Relaxed structures: GeSiO4

Hydrostatic pressure was applied to GeSiO4. The atoms and the lattice relaxed at each pressure.

GeSiO4 (C2/m), at 1.5 GPa, relaxed in PBEsol (Quantum ESPRESSO):
{"group": "C2/m", "cell": {"a": 8.597, "b": 5.562, "c": 8.623, "beta": 90.19}, "sites": [["Ge", "4h", 0, 0.2499, 0.5], ["Ge", "4i", 0.2499, 0, 0.2428], ["O", "4i", 0.0932, 0.5, 0.9074], ["O", "4i", 0.0957, 0, 0.9067], ["O", "4i", 0.1001, 0, 0.4008], ["O", "4i", 0.1001, 0.5, 0.3977], ["O", "8j", 0.1498, 0.2613, 0.1466], ["O", "8j", 0.1556, 0.2377, 0.6605], ["Si", "4g", 0, 0.2506, 0], ["Si", "4i", 0.2498, 0.5, 0.2428]]}

GeSiO4 (C2/m), at 3 GPa, relaxed in PBEsol (Quantum ESPRESSO):
{"group": "C2/m", "cell": {"a": 8.575, "b": 5.556, "c": 8.604, "beta": 90.18}, "sites": [["Ge", "4h", 0, 0.2499, 0.5], ["Ge", "4i", 0.2499, 0, 0.2428], ["O", "4i", 0.0933, 0.5, 0.9074], ["O", "4i", 0.0959, 0, 0.9067], ["O", "4i", 0.1004, 0.5, 0.3977], ["O", "4i", 0.1004, 0, 0.4009], ["O", "8j", 0.1496, 0.2613, 0.1465], ["O", "8j", 0.1553, 0.2377, 0.6604], ["Si", "4g", 0, 0.2506, 0], ["Si", "4i", 0.2498, 0.5, 0.2428]]}

GeSiO4 (C2/m), at 6 GPa, relaxed in PBEsol (Quantum ESPRESSO):
{"group": "C2/m", "cell": {"a": 8.536, "b": 5.545, "c": 8.567, "beta": 90.18}, "sites": [["Ge", "4h", 0, 0.25, 0.5], ["Ge", "4i", 0.2499, 0, 0.2428], ["O", "4i", 0.0935, 0.5, 0.9073], ["O", "4i", 0.0962, 0, 0.9065], ["O", "4i", 0.1007, 0, 0.4008], ["O", "4i", 0.1007, 0.5, 0.3975], ["O", "8j", 0.1495, 0.2613, 0.1465], ["O", "8j", 0.1549, 0.2378, 0.6603], ["Si", "4g", 0, 0.2506, 0], ["Si", "4i", 0.2498, 0.5, 0.2429]]}
